Crystal record: SrCaCo4B4 (F222)

This crystal was derived from SrRh2Ga2 (Fddd) by replacing Rh by Co, then making a 1 + 1 superlattice of Sr and Ca (010) planes, then replacing Ga by B.

Our DFT code relaxed the cell in r2SCAN, with our DFT code's soft PAW datasets, plane waves to 500 eV, Gaussian smearing of 0.1 eV. That geometry also served for the hybrid HSE06 (our DFT code). A copy was also relaxed with PBEsol (our DFT code) and the machine-learned potential MACE-MPA-0.

Computing times, on virtual CPUs of a shared AMD EPYC server
Method | k-points | One run
r2SCAN (our DFT code) | 7×7×7 | 95 s on 1 CPU
r2SCAN (GPAW) | 7×7×7 | not given
PBEsol (our DFT code) | 7×7×7 | 62 s on 1 CPU
r2SCAN (our DFT code, second run) | 7×7×7 | 64 s on 1 CPU
SCAN+rVV10 (VASP) | 7×7×7 | not given
HSE06 (our DFT code) | 7×7×7 | 3 min on 6 CPUs
MACE-MPA-0 | n/a | under 1 s on 1 CPU
One run is the wall time to compute the 10-atom cell from scratch, at fixed geometry with those k-points, plus any analysis of its bands, orbitals and charges, which differs between methods.

The cell's proportions changed by 29% as it relaxed. The properties listed below are for a state with no moment on Co. HSE06 tends to make a metal's bands too wide and its moments too large, so a GGA is often nearer to measurement. The density of states is a broadened average over interpolated bands, and can be 20% or more from the value at the Fermi level itself.

data_SrCaCo4B4
_symmetry_space_group_name_H-M 'F222'
_symmetry_Int_Tables_number 22
_cell_length_a 5.652
_cell_length_b 8.754
_cell_length_c 9.992
_cell_angle_alpha 90
_cell_angle_beta 90
_cell_angle_gamma 90
loop_
_atom_site_label
_atom_site_fract_x
_atom_site_fract_y
_atom_site_fract_z
B1 0.25 0.0763 0.25
B2 0 0.1714 0
Ca1 0.25 0.25 0.75
Sr1 0 0 0.5
Co1 0.25 0.25 0.1235
Co2 0 0 0.1286

Formation energy (eV/atom): r2SCAN gives −0.257, PBEsol gives −0.328, MACE-MPA-0 gives −0.261
Volume per atom (Å³): r2SCAN gives 12.36, PBEsol gives 12.16, MACE-MPA-0 gives 12.78
Bulk modulus (GPa): MACE-MPA-0 gives 134
Density of states within 0.4 eV of E_F (states/eV per atom): r2SCAN gives 0.28, HSE06 gives 0.14, PBEsol gives 0.31

It has no band gap in r2SCAN. It has none in HSE06 either.

At 0 K, MACE-MPA-0 finds no imaginary vibration in a supercell of 80 atoms.